Relaxed structures: Ga3AlSb4

In Ga3AlSb4, a fraction x of the Ga atoms was replaced by In. Every composition used one cell of 8 atoms with 3 of these sites, and the atoms and the lattice relaxed.

Ga3AlSb4 (Cm), relaxed in PBE (our DFT code):
{"group": "Cm", "cell": {"a": 14.575, "b": 4.402, "c": 7.61, "beta": 100.1}, "sites": [["Al", "2a", 0.2501, 0, 0.7504], ["Ga", "2a", 0.0001, 0, 0.0003], ["Ga", "2a", 0.2502, 0.5, 0.25], ["Ga", "2a", 0.4999, 0, 0.4996], ["Sb", "2a", 0.0622, 0, 0.6873], ["Sb", "2a", 0.0627, 0.5, 0.1875], ["Sb", "2a", 0.3124, 0, 0.4373], ["Sb", "2a", 0.3125, 0.5, 0.9377]]}

InGa2AlSb4 (Cm), relaxed in PBE (our DFT code):
{"group": "Cm", "cell": {"a": 14.817, "b": 4.469, "c": 7.751, "beta": 99.99}, "sites": [["Al", "2a", 0.2516, 0.5, 0.2541], ["Ga", "2a", 0.2478, 0, 0.7448], ["Ga", "2a", 0.4999, 0, 0.5006], ["In", "2a", 0.0008, 0, 0.0013], ["Sb", "2a", 0.185, 0.5, 0.5612], ["Sb", "2a", 0.1966, 0, 0.065], ["Sb", "2a", 0.432, 0, 0.7975], ["Sb", "2a", 0.4364, 0.5, 0.3253]]}

In2GaAlSb4 (Cm), relaxed in PBE (our DFT code):
{"group": "Cm", "cell": {"a": 15.046, "b": 4.541, "c": 7.88, "beta": 99.94}, "sites": [["Al", "2a", 0.2514, 0.5, 0.2547], ["Ga", "2a", 0.4978, 0, 0.4953], ["In", "2a", 0.0022, 0, 0.0055], ["In", "2a", 0.2483, 0, 0.7457], ["Sb", "2a", 0.1798, 0.5, 0.5463], ["Sb", "2a", 0.1955, 0, 0.078], ["Sb", "2a", 0.434, 0.5, 0.3241], ["Sb", "2a", 0.441, 0, 0.8005]]}

In2GaAlSb4 (Cm), relaxed in LDA (CP2K):
{"group": "Cm", "cell": {"a": 14.675, "b": 4.434, "c": 7.679, "beta": 99.96}, "sites": [["Al", "2a", 0.2514, 0.5, 0.2544], ["Ga", "2a", 0.498, 0, 0.4954], ["In", "2a", 0.002, 0, 0.0052], ["In", "2a", 0.2482, 0, 0.7455], ["Sb", "2a", 0.1798, 0.5, 0.5471], ["Sb", "2a", 0.1952, 0, 0.0773], ["Sb", "2a", 0.4345, 0.5, 0.3247], ["Sb", "2a", 0.4409, 0, 0.8005]]}

In3AlSb4 (Cm), relaxed in PBE (our DFT code):
{"group": "Cm", "cell": {"a": 15.31, "b": 4.617, "c": 7.998, "beta": 100.01}, "sites": [["Al", "2a", 0.2495, 0.5, 0.25], ["In", "2a", 0.0024, 0, 0.0052], ["In", "2a", 0.2499, 0, 0.7505], ["In", "2a", 0.4985, 0, 0.4951], ["Sb", "2a", 0.1886, 0.5, 0.5496], ["Sb", "2a", 0.1929, 0, 0.0774], ["Sb", "2a", 0.4285, 0.5, 0.309], ["Sb", "2a", 0.4397, 0, 0.8132]]}

In3AlSb4 (Cm), relaxed in LDA (CP2K):
{"group": "Cm", "cell": {"a": 14.925, "b": 4.507, "c": 7.795, "beta": 100.05}, "sites": [["Al", "2a", 0.2506, 0, 0.7504], ["In", "2a", 0.0013, 0.5, 0.5047], ["In", "2a", 0.2503, 0.5, 0.2496], ["In", "2a", 0.4978, 0.5, 0.9952], ["Sb", "2a", 0.0605, 0.5, 0.1867], ["Sb", "2a", 0.0709, 0, 0.6905], ["Sb", "2a", 0.3074, 0.5, 0.9234], ["Sb", "2a", 0.3113, 0, 0.4495]]}
